Relaxed structures: FeAs2

One point defect at a time was put into FeAs2: Fe vacancy; H interstitial. The perfect cell has 24 atoms. Its lattice was held, and the atoms relaxed.

A neutral H interstitial in FeAs2 (Pnnm), 24-atom cell, spin-polarized, relaxed in PBEsol (VASP):
25
Lattice="-5.2538 0 -5.6811 5.2538 0 -5.6811 5.2538 -5.9137 0" pbc="T T T"
As 3.543 -5.156 -10
Fe 2.596 -3.02 -10.013
As 1.655 -0.891 -10.001
As 0.926 -3.836 -8.575
As 4.277 -2.229 -8.628
Fe -0.017 -0.056 -8.57
As 3.584 -5.108 -7.158
Fe 2.614 -3.005 -7.158
As 1.67 -0.876 -7.158
Fe 5.223 -0.065 -5.755
As 0.926 -3.836 -5.741
As 6.178 -3.844 -5.736
As -0.963 -2.18 -5.747
As 4.277 -2.229 -5.688
Fe -0.017 -0.056 -5.746
As 3.543 -5.156 -4.317
Fe 2.596 -3.02 -4.304
As 1.655 -0.891 -4.316
As 0.924 -3.844 -2.899
As 4.291 -2.18 -2.889
Fe -0.03 -0.065 -2.881
As 3.51 -5.081 -1.477
Fe 2.598 -2.984 -1.477
H -0.441 -0.822 -1.477
As 1.737 -0.84 -1.477
